Relaxed structures: GeS

Biaxial strain was applied to a sheet of GeS in its plane. Positive strain is tensile. Only the atoms relaxed in the strained cells.

A sheet of GeS, relaxed in PBEsol (VASP):
4
Lattice="3.7439 0 0 0 4.0091 0 0 0 15.6827" pbc="T T F"
Ge 0.936 1.583 6.637
S 2.808 3.921 6.694
S 0.936 1.916 8.989
Ge 2.808 3.588 9.046

A sheet of GeS, -1.2% biaxial strain in its plane, relaxed in PBEsol (VASP):
4
Lattice="3.6991 0 0 0 3.9617 0 0 0 15.6827" pbc="T T F"
Ge 0.925 1.579 6.638
S 2.774 3.86 6.684
S 0.925 1.879 8.999
Ge 2.774 3.56 9.044

A sheet of GeS, -1.2% biaxial strain in its plane, relaxed in PBE (GPAW) (doubtful: it relaxed to a cell whose proportions differ from the given one's by over 8%):
4
Lattice="3.6192 0 0 0 4.3826 0 0 0 15.6827" pbc="T T F"
Ge 0.905 1.646 6.56
S 2.714 4.372 6.757
S 0.905 2.18 8.926
Ge 2.714 3.837 9.123

A sheet of GeS, +1.2% biaxial strain in its plane, relaxed in PBEsol (VASP):
4
Lattice="3.789 0 0 0 4.0579 0 0 0 15.6827" pbc="T T F"
Ge 0.947 1.587 6.635
S 2.842 3.985 6.704
S 0.947 1.956 8.978
Ge 2.842 3.615 9.047

A sheet of GeS, +1.2% biaxial strain in its plane, relaxed in PBE (GPAW) (doubtful: it relaxed to a cell whose proportions differ from the given one's by over 8%):
4
Lattice="3.7071 0 0 0 4.4891 0 0 0 15.6827" pbc="T T F"
Ge 0.927 1.656 6.566
S 2.78 0.018 6.774
S 0.927 2.263 8.908
Ge 2.78 3.901 9.117

A sheet of GeS, +2.4% biaxial strain in its plane, relaxed in PBEsol (VASP):
4
Lattice="3.8339 0 0 0 4.106 0 0 0 15.6827" pbc="T T F"
Ge 0.958 1.589 6.636
S 2.875 4.048 6.714
S 0.958 1.995 8.969
Ge 2.875 3.642 9.047

A sheet of GeS, +2.4% biaxial strain in its plane, relaxed in PBE (GPAW) (doubtful: it relaxed to a cell whose proportions differ from the given one's by over 8%):
4
Lattice="3.7511 0 0 0 4.5423 0 0 0 15.6827" pbc="T T F"
Ge 0.938 1.662 6.569
S 2.813 0.033 6.783
S 0.938 2.304 8.9
Ge 2.813 3.933 9.114
